Relaxed structures: WS2

A uniaxial stress strained WS2 along [1-100]. Positive strain is tensile. The atoms and the rest of the lattice relaxed, so that the only stress is the imposed one.

WS2 (P63/mmc), +3% uniaxial strain along [1-100], relaxed in PBE+D3(BJ) (VASP):
{"group": "Cmcm", "cell": {"a": 3.136, "b": 5.626, "c": 12.081}, "sites": [["S", "8f", 0, 0.3364, 0.6208], ["W", "4c", 0, 0.3322, 0.25]]}

WS2 (P63/mmc), +4.5% uniaxial strain along [1-100], relaxed in PBE+D3(BJ) (VASP):
{"group": "Cmcm", "cell": {"a": 3.128, "b": 5.708, "c": 12.056}, "sites": [["S", "8f", 0, 0.3379, 0.6211], ["W", "4c", 0, 0.3315, 0.25]]}

WS2 (P63/mmc), +4.5% uniaxial strain along [1-100], other dimensions held, relaxed in PBE+D3(BJ) (VASP):
{"group": "Cmcm", "cell": {"a": 3.154, "b": 5.708, "c": 12.13}, "sites": [["S", "8f", 0, 0.3373, 0.6222], ["W", "4c", 0, 0.3316, 0.25]]}
